Relaxed structures: Hg2Zn3Se5

In Hg2Zn3Se5, one Se atom in 15 (site 2 of 5) was replaced by Cl, As or Te. All runs used one cell of 30 atoms, in which the atoms and the lattice relaxed.

Hg2Zn3Se5 (Cm), relaxed in r2SCAN (VASP):
{"group": "Cm", "cell": {"a": 13.767, "b": 4.127, "c": 10.171, "beta": 119.24}, "sites": [["Hg", "2a", 0.0018, 0, 0.0114], ["Hg", "2a", 0.3926, 0, 0.5835], ["Se", "2a", 0.0076, 0, 0.7538], ["Se", "2a", 0.1193, 0.5, 0.1798], ["Se", "2a", 0.1882, 0, 0.5514], ["Se", "2a", 0.2888, 0.5, 0.9429], ["Se", "2a", 0.4001, 0, 0.3265], ["Zn", "2a", 0.1003, 0.5, 0.4072], ["Zn", "2a", 0.199, 0, 0.8002], ["Zn", "2a", 0.3022, 0.5, 0.1933]]}

Hg2Zn3Se5 (Cm), relaxed in PBEsol (VASP):
{"group": "Cm", "cell": {"a": 13.669, "b": 4.109, "c": 10.108, "beta": 119.25}, "sites": [["Hg", "2a", 0.0021, 0, 0.0113], ["Hg", "2a", 0.3928, 0, 0.5837], ["Se", "2a", 0.0069, 0, 0.7534], ["Se", "2a", 0.1186, 0.5, 0.1789], ["Se", "2a", 0.1885, 0, 0.5514], ["Se", "2a", 0.289, 0.5, 0.9427], ["Se", "2a", 0.4, 0, 0.327], ["Zn", "2a", 0.1008, 0.5, 0.4079], ["Zn", "2a", 0.1989, 0, 0.8004], ["Zn", "2a", 0.3024, 0.5, 0.1934]]}

Cl substituting for Se (site 2 of 5) in Hg2Zn3Se5 (Cm), 1 in 15, relaxed in r2SCAN (VASP):
30
Lattice="-6.9338 -6.1791 0.0073 -6.9338 6.1791 0.0073 5.0523 0 -8.9574" pbc="T T T"
Hg 4.995 0 -8.907
Hg -1.871 -2.122 -8.836
Hg -1.871 2.122 -8.836
Se -1.094 -4.177 -7.29
Zn -5.606 -2.151 -7.312
Se -1.132 0 -7.345
Zn -5.606 2.151 -7.312
Se -1.094 4.177 -7.29
Zn 1.321 0 -7.232
Cl -4.802 0 -6.148
Se -4.873 -4.117 -6.049
Se -4.873 4.117 -6.049
Zn -2.516 -4.108 -5.298
Zn -2.448 0 -5.312
Zn -2.516 4.108 -5.298
Se -2.098 -2.048 -4.005
Se -9.076 0 -3.985
Se -2.098 2.048 -4.005
Hg -6.348 -4.166 -3.819
Hg -6.348 4.166 -3.819
Hg -6.539 0 -3.264
Se -5.563 -2.167 -2.19
Se -12.554 0 -2.205
Se -5.563 2.167 -2.19
Zn -3.167 -2.055 -1.779
Zn -10.171 0 -1.772
Zn -3.167 2.055 -1.779
Se -9.546 -2.049 -0.514
Se -2.67 0 -0.506
Se -9.546 2.049 -0.514

Cl substituting for Se (site 2 of 5) in Hg2Zn3Se5 (Cm), 1 in 15, relaxed in PBEsol (VASP):
30
Lattice="-6.8812 -6.1515 0.0105 -6.8812 6.1515 0.0105 5.0183 0 -8.9038" pbc="T T T"
Hg 4.973 0 -8.855
Hg -1.846 -2.104 -8.784
Hg -1.846 2.104 -8.784
Se -1.1 -4.154 -7.26
Zn -5.566 -2.133 -7.258
Se -1.129 0 -7.309
Zn -5.566 2.133 -7.258
Se -1.1 4.154 -7.26
Zn 1.317 0 -7.196
Cl -4.785 0 -6.094
Se -4.846 -4.101 -6.003
Se -4.846 4.101 -6.003
Zn -2.501 -4.088 -5.264
Zn -2.441 0 -5.276
Zn -2.501 4.088 -5.264
Se -2.076 -2.04 -3.978
Se -8.985 0 -3.963
Se -2.076 2.04 -3.978
Hg -6.299 -4.153 -3.788
Hg -6.299 4.153 -3.788
Hg -6.471 0 -3.225
Se -5.522 -2.167 -2.176
Se -12.454 0 -2.189
Se -5.522 2.167 -2.176
Zn -3.135 -2.05 -1.76
Zn -10.077 0 -1.764
Zn -3.135 2.05 -1.76
Se -9.464 -2.036 -0.503
Se -2.639 0 -0.503
Se -9.464 2.036 -0.503

As substituting for Se (site 2 of 5) in Hg2Zn3Se5 (Cm), 1 in 15, relaxed in r2SCAN (VASP):
30
Lattice="-6.8754 -6.1545 -0.0187 -6.8754 6.1545 -0.0187 4.9763 0 -8.8878" pbc="T T T"
Hg -1.966 -2.037 -8.815
Hg -8.781 0 -8.806
Hg -1.966 2.037 -8.815
Se -1.176 -4.079 -7.295
Se -1.131 0 -7.305
Se -1.176 4.079 -7.295
Zn -5.587 -2.023 -7.161
Zn 1.312 0 -7.174
Zn -5.587 2.023 -7.161
As -4.83 0 -6.1
Se -4.905 -4.107 -5.985
Se -4.905 4.107 -5.985
Zn -2.567 0 -5.294
Zn -2.548 -4.123 -5.246
Zn -2.548 4.123 -5.246
Se -2.04 -2.052 -3.987
Se -8.903 0 -3.976
Hg -6.164 0 -3.976
Se -2.04 2.052 -3.987
Hg -6.264 -4.061 -3.695
Hg -6.264 4.061 -3.695
Se -5.574 -1.989 -2.193
Se -12.431 0 -2.219
Se -5.574 1.989 -2.193
Zn -3.171 -2.039 -1.802
Zn -10.019 0 -1.792
Zn -3.171 2.039 -1.802
Se -9.527 -2.071 -0.536
Se -2.605 0 -0.51
Se -9.527 2.071 -0.536

As substituting for Se (site 2 of 5) in Hg2Zn3Se5 (Cm), 1 in 15, relaxed in PBEsol (VASP):
30
Lattice="-6.8312 -6.1265 -0.019 -6.8312 6.1265 -0.019 4.9436 0 -8.8304" pbc="T T T"
Hg -1.948 -2.022 -8.765
Hg -1.948 2.022 -8.765
Hg -8.721 0 -8.74
Se -1.173 -4.054 -7.26
Se -1.136 0 -7.261
Se -1.173 4.054 -7.26
Zn -5.552 -2.019 -7.118
Zn 1.297 0 -7.126
Zn -5.552 2.019 -7.118
As -4.807 0 -6.058
Se -4.883 -4.087 -5.943
Se -4.883 4.087 -5.943
Zn -2.535 -4.094 -5.22
Zn -2.554 0 -5.247
Zn -2.535 4.094 -5.22
Se -2.016 -2.042 -3.962
Se -8.848 0 -3.962
Se -2.016 2.042 -3.962
Hg -6.148 0 -3.938
Hg -6.216 -4.039 -3.659
Hg -6.216 4.039 -3.659
Se -5.534 -1.971 -2.184
Se -12.36 0 -2.205
Se -5.534 1.971 -2.184
Zn -3.139 -2.028 -1.786
Zn -9.961 0 -1.784
Zn -3.139 2.028 -1.786
Se -9.462 -2.06 -0.534
Se -2.581 0 -0.503
Se -9.462 2.06 -0.534

Te substituting for Se (site 2 of 5) in Hg2Zn3Se5 (Cm), 1 in 15, relaxed in r2SCAN (VASP):
30
Lattice="-6.9154 -6.2255 -0.0205 -6.9154 6.2255 -0.0205 5.0029 0 -8.8934" pbc="T T T"
Hg -2.007 -2.062 -8.793
Hg -8.834 0 -8.836
Hg -2.007 2.062 -8.793
Se -1.193 -4.13 -7.329
Zn -5.654 -2.193 -7.266
Se -1.126 0 -7.331
Zn -5.654 2.193 -7.266
Se -1.193 4.13 -7.329
Zn 1.324 0 -7.184
Se -4.923 -4.176 -6.004
Te -4.918 0 -6.018
Se -4.923 4.176 -6.004
Zn -2.553 -4.143 -5.289
Zn -2.553 4.143 -5.289
Zn -2.409 0 -5.246
Se -2.023 -2.092 -3.991
Se -9.02 0 -4.022
Se -2.023 2.092 -3.991
Hg -6.276 -4.098 -3.697
Hg -6.376 0 -3.67
Hg -6.276 4.098 -3.697
Se -5.579 -2.057 -2.162
Se -12.517 0 -2.246
Se -5.579 2.057 -2.162
Zn -3.16 -2.044 -1.806
Zn -10.123 0 -1.822
Zn -3.16 2.044 -1.806
Se -9.576 -2.092 -0.581
Se -9.576 2.092 -0.581
Se -2.612 0 -0.517

Te substituting for Se (site 2 of 5) in Hg2Zn3Se5 (Cm), 1 in 15, relaxed in PBEsol (VASP):
30
Lattice="-6.868 -6.197 -0.019 -6.868 6.197 -0.019 4.9704 0 -8.8402" pbc="T T T"
Hg -8.768 0 -8.779
Hg -1.981 -2.058 -8.743
Hg -1.981 2.058 -8.743
Se -1.192 -4.114 -7.286
Se -1.124 0 -7.302
Se -1.192 4.114 -7.286
Zn -5.618 -2.182 -7.217
Zn 1.316 0 -7.15
Zn -5.618 2.182 -7.217
Se -4.895 -4.16 -5.962
Te -4.888 0 -5.981
Se -4.895 4.16 -5.962
Zn -2.539 -4.129 -5.245
Zn -2.392 0 -5.222
Zn -2.539 4.129 -5.245
Se -2.004 -2.081 -3.971
Se -8.949 0 -3.987
Se -2.004 2.081 -3.971
Hg -6.233 -4.088 -3.673
Hg -6.233 4.088 -3.673
Hg -6.324 0 -3.637
Se -5.544 -2.052 -2.153
Se -12.433 0 -2.229
Se -5.544 2.052 -2.153
Zn -3.135 -2.038 -1.796
Zn -10.049 0 -1.796
Zn -3.135 2.038 -1.796
Se -9.505 -2.084 -0.572
Se -9.505 2.084 -0.572
Se -2.587 0 -0.519
